Relaxed structures: HfTiMo2Si4

In HfTiMo2Si4, every Mo atom was replaced by Nb, Ta or W. Each began in the structure of HfTiMo2Si4, and the atoms and the lattice relaxed within its symmetry.

HfTiMo2Si4 (Pmm2), relaxed in r2SCAN (VASP):
{"group": "Pmm2", "cell": {"a": 3.037, "b": 7.835, "c": 5.237}, "sites": [["Hf", "1d", 0.5, 0.5, 0.4683], ["Mo", "1a", 0, 0, 0.9699], ["Mo", "1c", 0.5, 0, 0.4671], ["Si", "2g", 0, 0.2328, 0.6411], ["Si", "2h", 0.5, 0.2375, 0.1252], ["Ti", "1b", 0, 0.5, 0.9682]]}

HfTiMo2Si4 (Pmm2), relaxed in rev-vdW-DF2 (CP2K):
{"group": "Pmm2", "cell": {"a": 3.039, "b": 7.887, "c": 5.243}, "sites": [["Hf", "1d", 0.5, 0.5, 0.4681], ["Mo", "1a", 0, 0, 0.9698], ["Mo", "1c", 0.5, 0, 0.4667], ["Si", "2g", 0, 0.233, 0.6409], ["Si", "2h", 0.5, 0.2379, 0.1254], ["Ti", "1b", 0, 0.5, 0.9687]]}

HfTiNb2Si4 (Pmmm), unstable to distortion according to a learned potential, relaxed in PBE (VASP):
{"group": "Pmmm", "cell": {"a": 3.642, "b": 4.636, "c": 7.606}, "sites": [["Hf", "1d", 0.5, 0, 0.5], ["Nb", "1b", 0.5, 0, 0], ["Nb", "1e", 0, 0.5, 0], ["Si", "2q", 0, 0, 0.2454], ["Si", "2t", 0.5, 0.5, 0.2521], ["Ti", "1g", 0, 0.5, 0.5]]}

HfTiNb2Si4 (Pmmm), unstable to distortion according to a learned potential, relaxed in rev-vdW-DF2 (CP2K):
{"group": "Pmmm", "cell": {"a": 3.631, "b": 4.661, "c": 7.597}, "sites": [["Hf", "1d", 0.5, 0, 0.5], ["Nb", "1b", 0.5, 0, 0], ["Nb", "1e", 0, 0.5, 0], ["Si", "2q", 0, 0, 0.2457], ["Si", "2t", 0.5, 0.5, 0.2528], ["Ti", "1g", 0, 0.5, 0.5]]}

HfTiTa2Si4 (Pmm2), unstable to distortion according to a learned potential, relaxed in r2SCAN (VASP):
{"group": "Pmm2", "cell": {"a": 3.12, "b": 8.265, "c": 4.996}, "sites": [["Hf", "1d", 0.5, 0.5, 0.4773], ["Si", "2g", 0, 0.2445, 0.6383], ["Si", "2h", 0.5, 0.25, 0.1131], ["Ta", "1a", 0, 0, 0.9782], ["Ta", "1c", 0.5, 0, 0.4721], ["Ti", "1b", 0, 0.5, 0.9756]]}

HfTiTa2Si4 (Pmm2), unstable to distortion according to a learned potential, relaxed in PBE (VASP):
{"group": "Pmm2", "cell": {"a": 3.078, "b": 8.361, "c": 5.063}, "sites": [["Hf", "1d", 0.5, 0.5, 0.473], ["Si", "2g", 0, 0.2449, 0.64], ["Si", "2h", 0.5, 0.2498, 0.1179], ["Ta", "1a", 0, 0, 0.9747], ["Ta", "1c", 0.5, 0, 0.4694], ["Ti", "1b", 0, 0.5, 0.973]]}

HfTiW2Si4 (Pmm2), relaxed in r2SCAN (VASP):
{"group": "Pmm2", "cell": {"a": 3.02, "b": 7.865, "c": 5.231}, "sites": [["Hf", "1d", 0.5, 0.5, 0.4674], ["Si", "2g", 0, 0.235, 0.6419], ["Si", "2h", 0.5, 0.2392, 0.1258], ["Ti", "1b", 0, 0.5, 0.9681], ["W", "1a", 0, 0, 0.969], ["W", "1c", 0.5, 0, 0.466]]}

HfTiW2Si4 (Pmm2), relaxed in PBE (VASP):
{"group": "Pmm2", "cell": {"a": 3.021, "b": 7.959, "c": 5.224}, "sites": [["Hf", "1d", 0.5, 0.5, 0.4676], ["Si", "2g", 0, 0.2356, 0.6418], ["Si", "2h", 0.5, 0.24, 0.1256], ["Ti", "1b", 0, 0.5, 0.9681], ["W", "1a", 0, 0, 0.9693], ["W", "1c", 0.5, 0, 0.4662]]}

HfTiW2Si4 (Pmm2), relaxed in rev-vdW-DF2 (CP2K):
{"group": "Pmm2", "cell": {"a": 3.024, "b": 7.93, "c": 5.229}, "sites": [["Hf", "1d", 0.5, 0.5, 0.4679], ["Si", "2g", 0, 0.2356, 0.6414], ["Si", "2h", 0.5, 0.2403, 0.1257], ["Ti", "1b", 0, 0.5, 0.9686], ["W", "1a", 0, 0, 0.9693], ["W", "1c", 0.5, 0, 0.4659]]}
